Relaxed structures: Pt2AgB

Films of Pt2AgB with (11-20) faces were cut to different thicknesses. Each has the bulk's composition, and bare surfaces. Indices refer to the conventional cell of the ordered crystal (R3m). The in-plane lattice was held at the bulk's, and all atoms relaxed.

Pt2AgB (R3m), relaxed in PBEsol:
{"group": "R3m", "cell": {"a": 3.059, "c": 20.674}, "sites": [["Ag", "3a", 0, 0, 0.4428], ["B", "3a", 0, 0, 0.6091], ["Pt", "3a", 0, 0, 0.0011], ["Pt", "3a", 0, 0, 0.2175]]}

The (11-20) surface of Pt2AgB (R3m), 4.5 Å film, relaxed in r2SCAN:
12
Lattice="7.0481 -0.1064 0 -1.3029 5.2466 0 0 0 16.0219" pbc="T T F"
Pt 3.838 3.916 6.376
B 5.714 0.542 6.562
Pt 6.234 2.468 6.564
Ag 1.157 4.662 6.566
Pt 0.146 0.027 8.011
Pt 4.194 1.073 8.011
Ag 1.743 2.289 8.011
B 4.859 3.134 8.011
B 5.714 0.542 9.46
Pt 6.234 2.468 9.458
Ag 1.157 4.662 9.456
Pt 3.838 3.916 9.646

The (11-20) surface of Pt2AgB (R3m), 4.5 Å film, relaxed in PBEsol:
12
Lattice="7.1137 -0.0534 0 -1.2771 5.1427 0 0 0 16.0219" pbc="T T F"
Pt 3.864 3.855 6.421
B 5.765 0.572 6.554
Pt 6.342 2.48 6.593
Ag 1.191 4.595 6.605
Pt 0.139 0.041 8.011
Pt 4.251 1.08 8.011
Ag 1.799 2.242 8.011
B 4.952 3.121 8.011
Pt 6.342 2.48 9.429
Ag 1.191 4.595 9.417
B 5.765 0.572 9.468
Pt 3.864 3.855 9.601

The (11-20) surface of Pt2AgB (R3m), 6.0 Å film, relaxed in r2SCAN:
16
Lattice="7.0481 -0.1064 0 -1.3029 5.2466 0 0 0 17.5329" pbc="T T F"
Pt 3.79 3.925 6.351
B 5.774 0.544 6.503
Pt 6.286 2.493 6.589
Ag 1.127 4.708 6.721
Ag 1.786 2.218 7.818
B 4.865 3.134 7.904
Pt 0.041 0.001 7.995
Pt 4.301 1.063 7.972
Pt -0.61 2.624 9.538
B 5.516 0.511 9.629
Pt 3.649 3.686 9.561
Ag 1.134 4.841 9.715
Ag 1.779 2.085 10.811
Pt 5.634 5.116 10.944
B 5.122 3.167 11.03
Pt 4.442 1.302 11.182

The (11-20) surface of Pt2AgB (R3m), 6.0 Å film, relaxed in PBEsol:
16
Lattice="7.1137 -0.0534 0 -1.2771 5.1427 0 0 0 17.5329" pbc="T T F"
B 5.776 0.564 6.476
Pt 3.823 3.829 6.491
Pt 6.4 2.48 6.664
Ag 1.162 4.629 6.729
Pt 4.323 1.083 7.946
Ag 1.818 2.214 7.902
Pt 0.053 0.042 7.953
B 5.009 3.123 7.997
B 5.648 0.552 9.536
Pt -0.586 2.613 9.58
Pt 3.685 3.654 9.587
Ag 1.18 4.785 9.631
Ag 1.801 2.058 10.803
Pt 5.761 5.051 10.868
Pt 4.461 1.258 11.042
B 5.137 3.135 11.057

The (11-20) surface of Pt2AgB (R3m), 7.6 Å film, relaxed in r2SCAN:
20
Lattice="7.0481 -0.1064 0 -1.3029 5.2466 0 0 0 19.0438" pbc="T T F"
Pt 3.811 3.859 6.305
B 5.664 0.51 6.428
Pt 6.31 2.423 6.539
Ag 1.153 4.676 6.628
Pt 0.048 0.05 7.907
B 4.937 3.144 7.876
Pt 4.286 1.069 7.952
Ag 1.769 2.279 7.964
B 5.752 0.526 9.522
Pt 6.289 2.553 9.522
Pt 3.719 3.784 9.522
Ag 1.08 4.901 9.522
Pt 0.048 0.05 11.136
Pt 4.286 1.069 11.092
Ag 1.769 2.279 11.08
B 4.937 3.144 11.168
Ag 1.153 4.676 12.415
Pt 6.31 2.423 12.504
B 5.664 0.51 12.616
Pt 3.811 3.859 12.738

The (11-20) surface of Pt2AgB (R3m), 7.6 Å film, relaxed in PBEsol:
20
Lattice="7.1137 -0.0534 0 -1.2771 5.1427 0 0 0 19.0438" pbc="T T F"
Pt 3.822 3.807 6.419
B 5.732 0.537 6.456
Pt 6.429 2.425 6.626
Ag 1.178 4.608 6.694
B 5.027 3.13 7.925
Pt 0.059 0.045 7.952
Pt 4.325 1.09 7.958
Ag 1.807 2.239 8.003
B 5.763 0.56 9.522
Pt 6.426 2.564 9.522
Pt 3.744 3.718 9.522
Ag 1.136 4.851 9.522
Ag 1.807 2.239 11.041
Pt 0.059 0.045 11.092
Pt 4.325 1.09 11.086
B 5.027 3.13 11.119
Ag 1.178 4.608 12.35
Pt 6.429 2.425 12.418
B 5.732 0.537 12.588
Pt 3.822 3.807 12.625

The (11-20) surface of Pt2AgB (R3m), 9.1 Å film, relaxed in r2SCAN:
24
Lattice="7.0481 -0.1064 0 -1.3029 5.2466 0 0 0 20.5548" pbc="T T F"
Pt 3.802 3.838 6.277
B 5.646 0.481 6.471
Pt 6.318 2.395 6.6
Ag 1.163 4.666 6.648
Pt 0.063 0.001 7.903
Ag 1.77 2.261 7.949
B 4.882 3.132 7.865
Pt 4.264 1.08 7.964
B 5.741 0.552 9.462
Pt 6.369 2.603 9.527
Pt 3.714 3.764 9.545
Ag 1.093 4.926 9.595
Pt 7.021 -0.021 11.028
Pt 4.366 1.141 11.009
Ag 1.745 2.303 10.96
B 5.09 3.176 11.093
Pt 3.613 3.703 12.591
Ag 1.119 4.885 12.606
B 5.534 0.509 12.69
Pt -0.588 2.625 12.652
Ag 1.814 2.042 13.906
Pt 5.666 5.019 13.955
B 4.995 3.104 14.083
Pt 4.454 1.215 14.277

The (11-20) surface of Pt2AgB (R3m), 9.1 Å film, relaxed in PBEsol:
24
Lattice="7.1137 -0.0534 0 -1.2771 5.1427 0 0 0 20.5548" pbc="T T F"
B 5.742 0.526 6.504
Pt 3.807 3.798 6.519
Pt 6.443 2.41 6.705
Ag 1.176 4.592 6.669
Pt 0.096 -0.001 7.931
Pt 4.274 1.101 7.928
B 5.039 3.106 7.995
Ag 1.787 2.251 8.05
B 5.744 0.578 9.409
Ag 1.148 4.837 9.55
Pt -0.644 2.643 9.625
Pt 3.742 3.702 9.595
Pt -0.006 0.071 10.929
Pt 4.381 1.13 10.959
Ag 1.787 2.266 11.005
B 5.105 3.15 11.146
Ag 1.148 4.822 12.505
B 5.677 0.535 12.56
Pt -0.543 2.57 12.623
Pt 3.635 3.673 12.627
Pt 5.804 4.981 13.85
Ag 1.814 2.021 13.886
Pt 4.446 1.227 14.035
B 5.103 3.098 14.051
